Relaxed structures from a DFT study of Na on Ta's site in LiTaO3 (R3c)

They can include metastable forms and reference structures, such as a clean host or a free molecule. Learned potentials proposed many of the starting structures, and made any amorphous part.

A periodic cell (Li16NaO48Ta15, charge -4), relaxed in r2SCAN:
80
Lattice="5.1374 -8.8982 0 -5.1374 -8.8982 0 -5.1374 -2.9661 -9.201" pbc="T T T"
Li -5.15 -11.809 -9.199
Li 0.012 -11.857 -8.823
Ta -5.127 -14.832 -8.489
Ta -7.713 -10.365 -8.484
Ta -2.559 -10.405 -8.482
Ta -5.098 -5.919 -8.482
O -4.192 -19.36 -7.657
O -1.664 -11.754 -7.652
O -4.369 -4.477 -7.65
O -4.136 -16.161 -7.528
O -1.64 -15.051 -7.526
O -6.77 -15.017 -7.528
O -4.462 -13.303 -7.538
O -6.673 -11.701 -7.527
O -4.229 -10.571 -7.533
O -7.02 -8.834 -7.534
O -1.916 -8.835 -7.53
O -4.122 -7.287 -7.527
Li -5.122 -8.894 -6.946
Li -2.342 -13.308 -6.794
Li -0.062 -9.1 -6.793
Li -2.673 -4.29 -6.786
Ta -2.591 -16.299 -6.19
Ta -5.116 -11.904 -6.193
Ta -2.529 -7.391 -6.188
Na 0.019 -11.865 -6.149
O -3.541 -17.652 -5.226
O -3.288 -14.835 -5.215
O -1.118 -13.424 -5.185
O -6.043 -13.233 -5.22
O -3.473 -12.048 -5.224
O -5.751 -10.342 -5.223
O -0.768 -10.112 -5.179
O -3.553 -8.722 -5.218
O -6.063 -7.626 -5.216
O -0.915 -7.525 -5.208
O -3.221 -5.889 -5.228
O -3.209 -3.158 -5.175
Li -7.694 -10.372 -4.639
Li -2.543 -10.388 -4.647
Li -5.117 -5.92 -4.65
Li 0.01 -5.93 -4.457
Ta -2.467 -13.35 -3.929
Ta -0.029 -8.974 -3.928
Ta -5.126 -8.899 -3.911
Ta -2.599 -4.368 -3.925
O -4.219 -13.558 -2.958
O 0.667 -7.355 -2.953
O -1.539 -5.784 -2.959
O -1.63 -18.004 -2.935
O 0.904 -13.535 -2.929
O -1.884 -11.8 -2.928
O 1.02 -10.256 -2.924
O -4.126 -10.216 -2.929
O -4.48 -7.369 -2.937
O -1.59 -14.695 -2.837
O -1.636 -9.062 -2.837
O -1.862 -2.94 -2.833
Li 0.013 -11.86 -2.303
Li -2.493 -7.351 -2.227
Li 2.506 -7.398 -2.234
Li 0.044 -3.039 -2.226
Ta 0.014 -5.932 -1.672
Ta 0.009 -14.848 -1.595
Ta -2.564 -10.367 -1.594
Ta 2.596 -10.381 -1.591
O -3.554 -11.749 -0.687
O 1.9 -8.833 -0.688
O -0.997 -7.254 -0.669
O -3.442 -6.107 -0.686
O 1.659 -6.142 -0.661
O -0.625 -4.402 -0.661
O -0.969 -16.149 -0.615
O -0.624 -13.299 -0.619
O 1.581 -11.7 -0.614
O -0.914 -10.591 -0.613
O -3.208 -8.868 -0.615
O -0.922 -1.674 -0.607
Li 2.555 -4.498 -0.015
Li -2.49 -4.448 -0.008

A periodic cell (Li38NaO114Ta37, charge -4), relaxed in r2SCAN:
190
Lattice="7.706 10.3812 4.6005 12.8434 -1.483 -4.6005 -5.1374 11.8642 -4.6005" pbc="T T T"
Li 7.703 10.381 -8.928
O 8.486 8.871 -7.657
O 6.004 10.46 -7.656
O 8.623 11.811 -7.656
Li 5.244 8.933 -6.797
Li 10.17 8.998 -6.769
Li 7.669 13.21 -6.775
Na 7.702 10.379 -6.283
Ta 10.269 5.936 -6.178
Ta 2.573 10.383 -6.178
Ta 10.272 14.823 -6.179
O 12.204 3.004 -5.213
O 9.267 4.606 -5.211
O 6.773 5.727 -5.213
O 11.919 5.708 -5.216
O 4.433 7.433 -5.186
O 9.65 7.443 -5.192
O 11.898 9.021 -5.183
O 1.551 9.068 -5.215
O -0.934 10.174 -5.212
O 4.189 10.165 -5.195
O 1.923 11.917 -5.212
O 12.202 11.902 -5.213
O 4.141 13.516 -5.211
O 9.278 13.534 -5.191
O 11.926 14.622 -5.211
O 6.787 14.692 -5.184
O 9.645 16.368 -5.217
O 11.845 17.967 -5.211
O 6.663 8.935 -5.025
O 9.485 10.192 -5.037
O 6.979 12.014 -5.035
Li 7.74 7.417 -4.611
Li 5.126 11.833 -4.608
Li 10.252 11.887 -4.61
Li 10.281 2.962 -4.549
Li 2.553 7.438 -4.525
Li 12.83 7.389 -4.526
Li -0.008 11.859 -4.548
Li 7.732 16.315 -4.525
Li 12.842 16.321 -4.549
Ta 10.277 -0.037 -3.856
Ta 12.871 4.438 -3.883
Ta 7.704 4.458 -3.865
Ta -0.026 8.878 -3.882
Ta 5.204 8.879 -3.898
Ta 10.255 8.965 -3.893
Ta 2.576 13.342 -3.865
Ta 7.655 13.299 -3.894
Ta 12.832 13.341 -3.866
Ta -2.605 13.36 -3.856
Ta 10.266 17.825 -3.883
Ta 15.44 17.819 -3.855
Li 7.7 10.38 -3.719
O 8.588 -0.186 -2.919
O 5.805 1.536 -2.917
O 10.915 1.522 -2.886
O 3.582 3.122 -2.924
O 8.704 3.132 -2.912
O 13.849 3.115 -2.907
O 6.052 4.249 -2.923
O 11.198 4.239 -2.924
O 3.205 5.955 -2.89
O 8.333 5.979 -2.904
O 13.514 5.961 -2.909
O 11.326 7.531 -2.9
O 0.97 7.561 -2.908
O -1.661 8.694 -2.907
O 3.426 8.67 -2.9
O 8.617 8.664 -2.903
O 13.788 8.698 -2.889
O 0.638 10.428 -2.924
O 16.053 10.442 -2.925
O 5.759 10.453 -2.908
O -1.573 12.032 -2.885
O 3.576 12.038 -2.901
O 8.737 12.028 -2.905
O 13.842 12.017 -2.921
O 0.926 13.141 -2.913
O 11.203 13.129 -2.902
O 16.314 13.159 -2.916
O -1.89 14.9 -2.919
O 3.22 14.88 -2.923
O 8.363 14.943 -2.901
O 13.483 14.873 -2.914
O 0.994 16.448 -2.915
O 16.414 16.431 -2.917
O 6.121 16.492 -2.889
O 11.277 16.479 -2.923
O 3.479 17.581 -2.924
O 8.628 17.624 -2.909
O 13.771 17.592 -2.887
O 10.926 19.336 -2.909
O 6.065 7.546 -2.781
O 10.979 10.382 -2.784
O 6.068 13.217 -2.783
Li 7.715 1.491 -2.25
Li 10.268 5.941 -2.268
Li 2.578 10.378 -2.268
Li 0 14.815 -2.251
Li 10.266 14.821 -2.267
Li 15.398 14.834 -2.251
Li -0.005 5.918 -2.248
Li 5.121 5.907 -2.219
Li 15.423 5.936 -2.249
Li 12.869 10.38 -2.219
Li 5.121 14.853 -2.219
Li 7.693 19.288 -2.248
Ta 0.019 2.947 -1.562
Ta 5.142 2.954 -1.566
Ta 10.302 2.964 -1.576
Ta 12.802 7.412 -1.596
Ta 17.985 7.441 -1.562
Ta 2.586 7.451 -1.596
Ta 7.681 7.462 -1.57
Ta -0.016 11.839 -1.575
Ta 10.243 11.821 -1.569
Ta 5.189 11.858 -1.569
Ta 15.417 11.873 -1.566
Ta 2.555 16.314 -1.565
Ta 7.726 16.279 -1.596
Ta 12.83 16.336 -1.577
Ta 5.11 20.753 -1.562
O 1.704 2.794 -0.675
O 17.277 8.979 -0.676
O 4.134 19.372 -0.675
O 1.942 0.05 -0.622
O 4.168 1.63 -0.639
O 6.798 2.77 -0.618
O 4.5 4.502 -0.623
O 9.627 4.504 -0.624
O 1.555 6.089 -0.621
O 6.72 6.083 -0.584
O 11.852 6.076 -0.593
O 4.201 7.201 -0.591
O 9.348 7.211 -0.609
O 14.497 7.202 -0.622
O 1.903 8.944 -0.594
O 12.211 8.938 -0.592
O 4.139 10.543 -0.608
O 14.4 10.545 -0.622
O 19.535 10.557 -0.62
O 1.654 11.656 -0.624
O 11.919 11.677 -0.585
O 17.052 11.694 -0.64
O 4.476 13.384 -0.586
O 9.628 13.39 -0.61
O 14.75 13.402 -0.618
O 1.567 14.972 -0.617
O 6.703 15.005 -0.591
O 11.834 14.985 -0.624
O 4.215 16.098 -0.623
O 9.36 16.126 -0.593
O 1.895 17.821 -0.64
O 7.063 17.854 -0.622
O 1.638 20.539 -0.621
O 7.034 8.915 -0.525
O 9.31 10.534 -0.525
O 6.77 11.695 -0.526
Li 7.716 4.449 0.044
Li 2.589 4.464 0.034
Li 15.387 8.907 0.035
Li 2.563 13.337 0.043
Li 12.836 13.355 0.043
Li 5.139 17.769 0.035
Li 5.116 8.896 0.065
Li 10.284 8.88 0.065
Li 7.713 13.364 0.066
Ta 5.152 5.934 0.73
Ta 10.265 5.935 0.722
Ta 2.573 10.386 0.722
Ta 7.704 10.381 0.711
Ta 12.831 10.394 0.729
Ta 5.129 14.814 0.729
Ta 10.274 14.822 0.722
O 3.495 5.731 1.687
O 5.777 7.461 1.694
O 10.918 7.474 1.667
O 3.579 9.052 1.668
O 8.7 9.057 1.707
O 13.837 9.061 1.687
O 6.06 10.181 1.706
O 11.198 10.173 1.695
O 8.353 11.907 1.706
O 6.138 13.511 1.695
O 8.615 14.619 1.668
O 5.782 16.353 1.686
Li 7.699 7.406 2.357
Li 5.131 11.872 2.357
Li 10.282 11.862 2.357

A periodic cell (Li38NaO114Ta37, charge -2), relaxed in r2SCAN:
190
Lattice="7.706 10.3812 4.6005 12.8434 -1.483 -4.6005 -5.1374 11.8642 -4.6005" pbc="T T T"
Li 7.735 10.373 -8.848
O 8.483 8.863 -7.644
O 6.07 10.496 -7.615
O 8.686 11.748 -7.61
Li 10.291 8.973 -7.092
Li 5.347 8.938 -6.792
Li 7.663 13.142 -6.807
Ta 10.269 5.943 -6.17
Ta 2.593 10.382 -6.174
Ta 10.267 14.818 -6.165
Na 7.829 10.326 -6.119
O 11.499 9.342 -5.349
O 10.164 10.038 -5.35
O 12.226 11.97 -5.284
O 12.203 3.006 -5.23
O 9.27 4.603 -5.215
O 6.774 5.711 -5.224
O 11.917 5.729 -5.21
O 4.404 7.399 -5.173
O 1.555 9.086 -5.199
O -0.941 10.161 -5.222
O 4.196 10.165 -5.183
O 1.92 11.921 -5.216
O 6.982 12.09 -5.164
O 4.18 13.506 -5.234
O 9.312 13.513 -5.175
O 11.932 14.644 -5.221
O 6.802 14.716 -5.181
O 9.64 16.377 -5.226
O 11.839 17.965 -5.216
O 9.625 7.428 -5.132
O 6.612 8.836 -5.129
Li -0.059 11.867 -4.734
Li 10.276 2.942 -4.569
Li 7.686 7.366 -4.628
Li 5.192 11.807 -4.624
Li 10.385 11.92 -4.552
Li 2.555 7.441 -4.535
Li 7.745 16.301 -4.516
Li 12.862 16.325 -4.549
Li 12.954 7.24 -4.423
Ta 2.683 13.376 -3.967
Ta 10.304 -0.05 -3.851
Ta 7.717 4.441 -3.878
Ta 12.896 4.416 -3.909
Ta -0.014 8.855 -3.896
Ta 5.237 8.876 -3.922
Ta 7.661 13.25 -3.923
Ta -2.597 13.405 -3.904
Ta 12.864 13.351 -3.883
Ta 10.294 17.793 -3.857
Ta 15.437 17.812 -3.851
Ta 10.212 8.788 -3.712
O -1.47 12.071 -3.058
O 3.595 3.124 -2.957
O 13.721 8.661 -2.951
O 3.246 14.892 -2.955
O 8.604 -0.204 -2.92
O 5.809 1.531 -2.948
O 10.918 1.543 -2.916
O 8.708 3.135 -2.915
O 13.841 3.107 -2.904
O 11.201 4.245 -2.938
O 6.056 4.264 -2.94
O 3.204 5.937 -2.888
O 8.34 5.999 -2.924
O 13.505 5.961 -2.918
O 0.977 7.549 -2.915
O 11.304 7.49 -2.921
O 3.434 8.647 -2.913
O -1.662 8.691 -2.91
O 8.539 8.748 -2.905
O 0.61 10.408 -2.871
O 5.761 10.431 -2.893
O 16.022 10.428 -2.944
O 3.552 12.034 -2.917
O 8.733 11.96 -2.94
O 13.837 12.01 -2.939
O 11.2 13.079 -2.947
O 16.317 13.15 -2.92
O 0.968 13.257 -2.949
O -1.889 14.931 -2.943
O 8.352 14.921 -2.909
O 13.484 14.866 -2.917
O 16.419 16.434 -2.91
O 0.998 16.462 -2.916
O 6.125 16.499 -2.901
O 11.273 16.451 -2.929
O 3.485 17.588 -2.94
O 8.634 17.616 -2.92
O 13.758 17.571 -2.906
O 10.926 19.321 -2.898
O 6.076 7.53 -2.796
O 10.929 10.318 -2.815
O 6.058 13.176 -2.827
Li 7.725 1.488 -2.325
Li 0.01 5.913 -2.265
Li 2.576 10.341 -2.293
Li 12.859 10.363 -2.25
Li 10.266 14.798 -2.294
Li 15.398 14.836 -2.257
Li -0.016 14.918 -2.256
Li 5.103 5.901 -2.242
Li 10.257 5.885 -2.236
Li 15.431 5.919 -2.245
Li 7.654 10.407 -2.217
Li 5.15 14.853 -2.235
Li 7.694 19.275 -2.245
Ta 0.094 12.041 -1.779
Ta 0.003 2.95 -1.59
Ta 5.156 2.976 -1.599
Ta 10.366 2.999 -1.611
Ta 17.986 7.43 -1.563
Ta 2.608 7.451 -1.619
Ta 10.265 11.842 -1.574
Ta 5.129 11.876 -1.585
Ta 15.417 11.865 -1.571
Ta 2.572 16.318 -1.578
Ta 7.734 16.259 -1.613
Ta 12.829 16.335 -1.562
Ta 5.112 20.753 -1.574
Ta 7.644 7.376 -1.547
Ta 12.886 7.392 -1.54
O 4.163 1.648 -0.711
O 1.694 2.799 -0.693
O 6.82 2.771 -0.655
O 17.302 8.972 -0.664
O 17.047 11.674 -0.654
O 1.913 17.822 -0.652
O 4.131 19.381 -0.678
O 1.943 0.053 -0.649
O 4.509 4.504 -0.63
O 9.636 4.512 -0.649
O 1.553 6.085 -0.623
O 6.727 6.051 -0.568
O 11.865 6.078 -0.611
O 4.215 7.193 -0.602
O 9.356 7.217 -0.649
O 14.524 7.229 -0.612
O 1.899 8.926 -0.606
O 7.046 8.927 -0.589
O 12.207 8.921 -0.62
O 4.092 10.547 -0.623
O 9.255 10.53 -0.602
O 14.397 10.525 -0.639
O 19.543 10.56 -0.623
O 1.566 11.625 -0.629
O 6.768 11.639 -0.609
O 11.917 11.65 -0.618
O 4.466 13.384 -0.59
O 9.614 13.376 -0.637
O 14.753 13.392 -0.617
O 1.59 14.979 -0.62
O 6.694 14.998 -0.607
O 11.826 14.96 -0.649
O 4.226 16.101 -0.627
O 9.362 16.118 -0.606
O 7.076 17.847 -0.622
O 1.632 20.534 -0.623
Li 2.596 4.469 0.012
Li 5.117 8.9 0.048
Li 7.695 13.345 0.038
Li 12.832 13.349 0.022
Li 5.147 17.779 0.02
Li 7.728 4.439 0.05
Li 10.277 8.886 0.065
Li 15.424 8.93 0.055
Li 2.558 13.328 0.07
Ta 5.12 5.93 0.747
Ta 10.27 5.937 0.714
Ta 2.558 10.367 0.71
Ta 7.695 10.369 0.736
Ta 12.847 10.377 0.723
Ta 5.129 14.831 0.731
Ta 10.274 14.825 0.707
O 10.919 7.475 1.648
O 8.614 14.61 1.646
O 3.48 5.741 1.686
O 5.773 7.465 1.68
O 8.692 9.041 1.68
O 3.554 9.054 1.674
O 13.839 9.055 1.69
O 6.038 10.179 1.679
O 11.196 10.164 1.664
O 8.351 11.902 1.678
O 6.136 13.499 1.675
O 5.783 16.35 1.7
Li 10.311 11.864 2.346
Li 7.697 7.392 2.378
Li 5.105 11.869 2.365

A periodic cell (Li38NaO114Ta37), relaxed in r2SCAN:
190
Lattice="7.706 10.3812 4.6005 12.8434 -1.483 -4.6005 -5.1374 11.8642 -4.6005" pbc="T T T"
Li 7.654 10.448 -9.014
O 5.984 10.447 -7.703
O 8.616 11.887 -7.694
O 8.494 8.819 -7.418
Li 5.084 8.912 -7.049
Li 10.426 8.911 -6.925
Li 7.688 13.373 -6.854
Na 7.516 10.778 -6.3
Ta 10.304 5.845 -6.18
Ta 2.577 10.383 -6.214
Ta 10.265 14.82 -6.183
O 8.143 8.819 -5.991
O 9.164 9.673 -5.419
O 11.998 5.66 -5.267
O 4.297 10.146 -5.266
O 12.217 2.992 -5.203
O 9.279 4.531 -5.233
O 6.824 5.727 -5.234
O 4.606 7.544 -5.217
O 1.609 9.082 -5.19
O 11.796 9.084 -5.223
O -0.929 10.18 -5.211
O 1.945 11.909 -5.208
O 12.184 11.935 -5.209
O 4.129 13.539 -5.198
O 9.267 13.533 -5.202
O 11.921 14.637 -5.217
O 6.791 14.796 -5.174
O 9.661 16.389 -5.22
O 11.863 17.982 -5.203
O 6.806 12.225 -5.09
O 9.776 7.24 -5.039
Li 2.521 7.384 -4.593
Li 12.85 7.394 -4.572
Li -0.022 11.864 -4.568
Li 5.061 11.866 -4.58
Li 12.775 16.3 -4.589
Li 10.285 2.927 -4.543
Li 7.872 7.222 -4.488
Li 7.745 16.344 -4.521
Li 10.312 12.031 -4.447
Ta 15.383 17.643 -3.964
Ta 10.275 -0.006 -3.871
Ta 7.71 4.404 -3.87
Ta 12.819 4.44 -3.854
Ta -0.002 8.878 -3.885
Ta 2.551 13.337 -3.903
Ta 7.622 13.331 -3.902
Ta -2.603 13.395 -3.881
Ta 12.853 13.367 -3.882
Ta 10.264 17.795 -3.88
Ta 10.313 8.811 -3.846
Ta 4.95 8.932 -3.788
O 3.586 3.153 -2.95
O 6.155 7.661 -3.01
O 8.614 8.687 -2.95
O 5.793 10.447 -2.975
O 10.856 10.449 -3.007
O 8.593 -0.175 -2.922
O 5.782 1.544 -2.944
O 10.912 1.554 -2.904
O 8.701 3.121 -2.897
O 13.841 3.132 -2.897
O 6.057 4.256 -2.93
O 11.172 4.26 -2.927
O 3.222 6.029 -2.936
O 8.324 5.976 -2.934
O 13.487 5.969 -2.905
O 11.286 7.531 -2.871
O 1.012 7.571 -2.904
O -1.637 8.658 -2.904
O 13.747 8.687 -2.923
O 3.4 8.775 -2.855
O 0.607 10.443 -2.916
O 16.027 10.435 -2.931
O 3.578 12.031 -2.937
O 8.712 12.042 -2.935
O 13.836 12.034 -2.937
O -1.576 12.064 -2.903
O 0.923 13.162 -2.907
O 11.201 13.157 -2.921
O 16.314 13.153 -2.921
O -1.89 14.94 -2.941
O 3.227 14.878 -2.923
O 13.495 14.912 -2.923
O 8.357 14.978 -2.919
O 16.422 16.428 -2.91
O 1.009 16.487 -2.945
O 6.11 16.516 -2.879
O 11.309 16.522 -2.901
O 3.471 17.612 -2.912
O 8.63 17.639 -2.917
O 13.814 17.643 -2.88
O 10.908 19.357 -2.937
O 6.062 13.242 -2.749
Li 7.704 1.497 -2.276
Li -0.009 5.915 -2.265
Li 5.15 5.946 -2.274
Li 15.427 5.936 -2.258
Li 7.703 10.389 -2.31
Li 12.827 10.393 -2.286
Li -0.015 14.861 -2.282
Li 10.258 14.859 -2.288
Li 10.244 5.908 -2.24
Li 2.493 10.457 -2.189
Li 15.418 14.803 -2.229
Li 5.15 14.873 -2.226
Li 7.676 19.274 -2.246
Ta 0.019 2.959 -1.576
Ta 5.126 2.979 -1.578
Ta 7.699 7.436 -1.59
Ta 12.873 7.416 -1.554
Ta 17.996 7.442 -1.558
Ta -0.024 11.891 -1.589
Ta 5.139 11.896 -1.581
Ta 10.245 11.879 -1.585
Ta 15.41 11.867 -1.575
Ta 2.594 16.257 -1.636
Ta 7.719 16.275 -1.601
Ta 12.884 16.323 -1.57
Ta 5.136 20.8 -1.572
Ta 10.305 2.969 -1.546
Ta 2.518 7.367 -1.521
O 4.161 1.64 -0.664
O 1.717 2.795 -0.724
O 6.672 6.116 -0.666
O 17.294 8.99 -0.702
O 17.046 11.685 -0.654
O 1.917 0.054 -0.605
O 6.786 2.765 -0.623
O 4.491 4.514 -0.627
O 9.61 4.531 -0.634
O 1.598 6.036 -0.581
O 11.852 6.112 -0.584
O 4.214 7.234 -0.635
O 9.336 7.231 -0.632
O 14.521 7.231 -0.622
O 1.894 8.916 -0.591
O 12.197 8.943 -0.612
O 7.049 8.954 -0.629
O 4.108 10.546 -0.631
O 9.271 10.538 -0.634
O 14.398 10.538 -0.622
O 19.538 10.565 -0.64
O 1.622 11.641 -0.629
O 6.775 11.643 -0.621
O 11.908 11.638 -0.648
O 4.448 13.372 -0.58
O 9.64 13.412 -0.622
O 14.733 13.396 -0.625
O 1.559 14.995 -0.637
O 6.689 15.005 -0.611
O 11.856 15.044 -0.611
O 4.209 16.104 -0.629
O 9.369 16.127 -0.617
O 1.888 17.805 -0.616
O 7.096 17.876 -0.628
O 4.129 19.468 -0.573
O 1.665 20.549 -0.592
Li 7.69 4.476 -0.026
Li 15.425 8.917 0.016
Li 7.697 13.353 0.032
Li 12.821 13.354 0.041
Li 5.192 17.785 0.018
Li 2.595 4.428 0.061
Li 5.127 8.918 0.062
Li 10.275 8.901 0.057
Li 2.537 13.329 0.058
Ta 10.269 5.942 0.722
Ta 5.126 5.954 0.723
Ta 2.572 10.373 0.725
Ta 7.705 10.388 0.719
Ta 12.844 10.396 0.715
Ta 5.126 14.799 0.728
Ta 10.266 14.861 0.724
O 3.493 5.758 1.684
O 5.789 7.476 1.677
O 10.891 7.481 1.683
O 3.58 9.057 1.674
O 8.708 9.064 1.68
O 13.837 9.068 1.708
O 6.066 10.179 1.679
O 11.193 10.187 1.685
O 8.359 11.923 1.652
O 6.147 13.498 1.668
O 8.623 14.653 1.663
O 5.812 16.323 1.663
Li 7.699 7.448 2.272
Li 10.287 11.909 2.337
Li 5.128 11.865 2.357

A periodic cell (Li38NaO114Ta37, charge +2), relaxed in r2SCAN:
190
Lattice="7.706 10.3812 4.6005 12.8434 -1.483 -4.6005 -5.1374 11.8642 -4.6005" pbc="T T T"
Li 7.649 10.489 -9.008
O 6.042 10.458 -7.672
O 8.648 11.675 -7.563
O 8.695 8.63 -7.319
Li 5.186 8.853 -7.158
Li 7.669 13.155 -6.8
Ta 10.343 5.735 -6.329
Ta 2.589 10.374 -6.183
Ta 10.262 14.82 -6.173
Na 7.541 10.363 -6.138
O 8.536 8.395 -5.923
O 6.006 8.389 -5.385
O 6.815 5.672 -5.268
O 9.533 7.459 -5.317
O 4.755 7.56 -5.32
O 11.543 9.166 -5.316
O 12.197 3.038 -5.234
O 9.289 4.584 -5.235
O 11.874 5.773 -5.194
O 1.581 9.053 -5.194
O -0.954 10.167 -5.195
O 1.886 11.9 -5.201
O 12.137 11.91 -5.223
O 4.118 13.513 -5.213
O 9.268 13.536 -5.192
O 11.921 14.619 -5.217
O 6.77 14.722 -5.155
O 9.662 16.391 -5.219
O 11.862 17.978 -5.196
O 4.171 10.222 -5.11
O 6.921 12.09 -5.121
Li 12.799 16.303 -4.702
Li 12.891 7.373 -4.569
Li -0.081 11.883 -4.62
Li 5.111 11.906 -4.613
Li 10.276 2.924 -4.527
Li 7.474 7.292 -4.454
Li 7.744 16.306 -4.536
Li 2.424 7.41 -4.444
Li 10.312 12.116 -4.405
Ta 15.391 17.578 -4.03
Ta 7.714 4.42 -3.87
Ta 0.007 8.832 -3.928
Ta 2.559 13.292 -3.927
Ta 7.629 13.273 -3.917
Ta 12.848 13.26 -3.949
Ta -2.643 13.391 -3.87
Ta 10.282 17.781 -3.854
Ta 10.285 -0.027 -3.843
Ta 12.819 4.428 -3.847
Ta 10.37 8.826 -3.765
Ta 5.037 9.016 -3.709
O 8.57 8.76 -3.122
O 3.594 3.156 -2.951
O 8.317 6.025 -2.972
O -1.652 8.602 -2.964
O 8.761 12.011 -2.952
O 13.851 11.996 -2.952
O -1.524 12.074 -2.994
O 13.562 14.81 -2.956
O 16.422 16.357 -2.962
O 13.78 17.505 -3.016
O 8.596 -0.206 -2.902
O 5.783 1.536 -2.943
O 10.915 1.537 -2.893
O 8.707 3.127 -2.91
O 13.822 3.137 -2.889
O 11.17 4.244 -2.92
O 6.07 4.258 -2.929
O 3.227 6.023 -2.937
O 13.479 5.978 -2.911
O 0.998 7.541 -2.913
O 11.242 7.492 -2.896
O 6.076 7.631 -2.864
O 3.386 8.712 -2.9
O 13.721 8.662 -2.942
O 0.561 10.386 -2.869
O 10.915 10.405 -2.94
O 16.032 10.422 -2.936
O 5.86 10.47 -2.891
O 3.572 12.01 -2.917
O 0.928 13.147 -2.883
O 11.22 13.137 -2.922
O 16.336 13.139 -2.911
O 3.245 14.846 -2.945
O -1.927 14.932 -2.937
O 8.359 14.931 -2.915
O 1.011 16.462 -2.947
O 6.129 16.506 -2.907
O 11.297 16.473 -2.892
O 3.489 17.573 -2.936
O 8.638 17.615 -2.921
O 10.933 19.326 -2.891
O 6.047 13.194 -2.793
Li -2.253 10.368 -2.642
Li 7.707 1.495 -2.3
Li 0.077 5.875 -2.261
Li 5.134 5.926 -2.258
Li 15.443 5.914 -2.251
Li 10.245 14.829 -2.312
Li -0.029 14.863 -2.341
Li 5.18 14.868 -2.306
Li 7.685 19.249 -2.272
Li 10.216 5.864 -2.21
Li 2.492 10.399 -2.201
Li 7.768 10.404 -2.229
Li 12.871 10.372 -2.221
Li 15.463 14.751 -2.218
Ta 12.944 16.132 -1.72
Ta 2.612 16.199 -1.674
Ta -0.005 2.968 -1.575
Ta 5.133 2.968 -1.574
Ta 10.308 2.958 -1.556
Ta 7.693 7.428 -1.586
Ta 15.423 11.848 -1.56
Ta -0.016 11.879 -1.649
Ta 5.136 11.894 -1.558
Ta 7.734 16.244 -1.621
Ta 5.131 20.804 -1.589
Ta 2.547 7.384 -1.529
Ta 12.913 7.395 -1.531
Ta 18.014 7.433 -1.546
Ta 10.269 11.9 -1.549
O 4.128 1.657 -0.679
O 1.661 2.792 -0.656
O 9.618 4.525 -0.653
O 9.358 7.242 -0.668
O 7.088 8.984 -0.651
O 17.314 8.973 -0.676
O 1.564 14.947 -0.662
O 1.905 17.771 -0.676
O 7.088 17.852 -0.654
O 1.902 0.043 -0.609
O 6.782 2.753 -0.613
O 4.51 4.525 -0.632
O 1.545 6.07 -0.606
O 6.723 6.132 -0.62
O 11.862 6.094 -0.606
O 4.212 7.221 -0.608
O 14.531 7.237 -0.593
O 1.902 8.923 -0.604
O 12.2 8.933 -0.633
O 4.105 10.541 -0.625
O 14.401 10.521 -0.622
O 9.271 10.554 -0.631
O 19.533 10.577 -0.62
O 1.563 11.603 -0.611
O 11.924 11.643 -0.635
O 6.764 11.676 -0.584
O 17.048 11.666 -0.637
O 4.414 13.374 -0.582
O 9.636 13.417 -0.62
O 14.758 13.385 -0.623
O 6.683 14.984 -0.625
O 11.855 15.037 -0.629
O 4.218 16.091 -0.632
O 9.367 16.127 -0.609
O 4.123 19.441 -0.622
O 1.671 20.556 -0.54
Li 5.192 17.794 -0.133
Li 2.594 4.443 0.049
Li 7.709 4.453 -0.04
Li 15.44 8.925 0.043
Li 5.15 8.907 0.077
Li 10.28 8.9 0.055
Li 2.514 13.283 0.072
Li 12.842 13.331 0.08
Li 7.712 13.36 0.051
Ta 5.131 5.94 0.735
Ta 10.283 5.937 0.707
Ta 2.574 10.355 0.739
Ta 7.712 10.398 0.733
Ta 12.855 10.372 0.729
Ta 5.107 14.745 0.678
Ta 10.276 14.862 0.727
O 3.5 5.745 1.689
O 5.797 7.465 1.696
O 10.889 7.476 1.669
O 3.577 9.051 1.695
O 8.705 9.055 1.669
O 13.829 9.05 1.708
O 6.07 10.163 1.685
O 11.189 10.179 1.678
O 8.363 11.926 1.679
O 6.141 13.489 1.662
O 8.634 14.631 1.666
O 5.86 16.281 1.671
Li 7.731 7.409 2.207
Li 10.302 11.908 2.342
Li 5.123 11.845 2.382
